Orthorhombic TaMoIr2 from first principles

The starting structure is a calculated one from the Alexandria database (agm003272170).

Method
Our DFT code relaxed the cell in r2SCAN, with our DFT code's soft PAW datasets, plane waves to 500 eV, Gaussian smearing of 0.1 eV. A copy was also relaxed with PBEsol (our DFT code).

Computing times, on virtual CPUs of a shared Intel Xeon server
Method | k-points | One run
r2SCAN (our DFT code) | 13×9×6 | 72 s on 1 CPU
PBEsol (our DFT code) | 13×9×6 | 45 s on 1 CPU
MS1 (VASP) | 13×9×6 | not given
MS2 (GPAW) | 13×9×6 | not given
HSE06 (our DFT code) | 11×7×5 | 96 s on 2 CPUs
RPA@r2SCAN (VASP) | n/a | not given
PBEsol+DMFT (w2dynamics) | 16×12×8 | not given
One run is the wall time to compute the 4-atom cell from scratch, at fixed geometry with those k-points, plus any analysis of its bands, orbitals and charges, which differs between methods. The RPA's time for a cell covers about twenty starts of its program, on the primitive cell and several k-meshes, which count as one run. DMFT's k-points and times are for primitive cells, which can have fewer atoms, and one run covers its bands and all the iterations of its loop.

The plasma energy is the unscreened one, from the bands' slopes on the Fermi surface, which was sampled on a fine grid of its own, and not on the k-mesh. It is not the plasmon's energy, which is shifted by transitions between bands. Among metals that have been measured, Drude fits to optical data mostly come within 10% of such values for simple and noble metals. They are up to about 40% lower for transition metals and their compounds, and lower still for strongly correlated ones. The mean over directions is a root mean square. Spin-orbit coupling can matter with Ir and Ta: in tests on metals with 5d elements, it lowered the plasma energy by 5% typically and 17% at most. The resistivity is only the part that phonons cause in a perfect, ordered crystal, by the Boltzmann equation with harmonic phonons and no thermal expansion. In tests, half of 74 compounds measured 1.1 to 2 times r2SCAN's value, or 1.2 to 2.1 times PBEsol's, in part from their defects. A quarter measured more, carbides often several times as much, and a few about a third less than was computed. Spin-orbit coupling is left out, and can matter with Ir or Ta: in tests with Ta, W, Re, Ir and Pt, leaving it out put the resistivity 4 to 36% low. The mean over directions is the inverse of the mean conductivity, and is near a polycrystal's value.

Structure
Orthorhombic, Pmmm (No. 47), with a = 2.810 Å, b = 3.890 Å, c = 5.591 Å
Mo 1c (0, 0, 1/2)
Ta 1a (0, 0, 0)
Ir 2t (1/2, 1/2, 0.256)

Stability
At 0 K, r2SCAN finds no imaginary vibration in a supercell of 120 atoms. The RPA's numerical error is about 5 meV per atom in a crystal with a clear gap and 15 in one without, or at times three times that, so it doesn't resolve smaller differences. In RPA@r2SCAN (VASP), at the r2SCAN geometry, this crystal's formation energy from the elements is −0.476 eV/atom.

Properties
Property | r2SCAN | PBEsol
Formation energy (eV/atom) | −0.482 | −0.451
Volume per atom (Å³) | 15.28 | 15.06
Resistivity from phonons at 300 K (mean over directions), in μΩ cm | 12.0 | 11.0
Drude plasma energy (mean over directions), in eV | 7.34 | 7.39

It has no band gap in r2SCAN, and the states at the Fermi level are mainly Mo d and Ir d. It has none in HSE06 either. Dynamical mean-field theory (PBEsol+DMFT in w2dynamics; U = 3.2 eV and J = 0.53 eV on Mo d) describes the paramagnet at 600 K. Such results depend on U and J. The paramagnet is a Fermi liquid. It has a mass enhancement of 1.0 and no large unscreened d moment.